Crystal record: Zn4Te3Se (Amm2)

This crystal was derived from Zn4S3Se (Amm2; itself made from ZnS by substitution) by replacing S by Te.

How was it computed?
We optimised the atoms and lattice with plane-wave PBEsol in VASP, keeping the symmetry. We then ran r2SCAN (GPAW) on the result. For comparison we relaxed it with the machine-learned potential PET-OMAD-S.

Computing times, on virtual CPUs of a shared server
Method | k-points | One run
PBEsol (VASP) | 7×4×4 | not given
r2SCAN (GPAW) | 7×4×4 | 6.7 min on 4 CPUs
PET-OMAD-S | n/a | under 1 s on 1 CPU
One run is the wall time to compute the 8-atom cell from scratch, at fixed geometry with those k-points, plus any analysis of its bands, orbitals and charges, which differs between methods.

Spin-orbit coupling is left out of the properties listed below, though the crystal holds Te.

Where are the atoms?
The crystal is orthorhombic (Amm2). Its primitive cell in JSON:
{"lattice_angstrom": [[4.2207, 0.0, 0.0], [0.0, 4.2189, 5.9593], [0.0, -4.2189, 5.9593]], "species": ["Te", "Te", "Te", "Zn", "Zn", "Zn", "Zn", "Se"], "fractional": [[0.0, 0.8759, 0.3743], [0.5, 0.3739, 0.3739], [0.0, 0.3743, 0.8759], [0.0, 0.991, 0.991], [0.5, 0.5156, 0.9934], [0.0, 0.5002, 0.5002], [0.5, 0.9934, 0.5156], [0.5, 0.8757, 0.8757]]}

What does the calculation predict?
Band gap (eV): PBEsol gives 0.69, r2SCAN gives 1.26
Formation energy (eV/atom): PBEsol gives −0.448, PET-OMAD-S gives −0.453
Volume per atom (Å³): PBEsol gives 26.53, PET-OMAD-S gives 26.58
Bulk modulus (GPa): PBEsol gives 53, PET-OMAD-S gives 51

In PBEsol the gap is direct; the valence edge is mainly Te p. Local-orbital LDA in the program SIESTA disagrees on the formation energy, giving −0.308 eV/atom.

What is known of its stability?
At 0 K, PBEsol finds no imaginary vibration at the zone centre.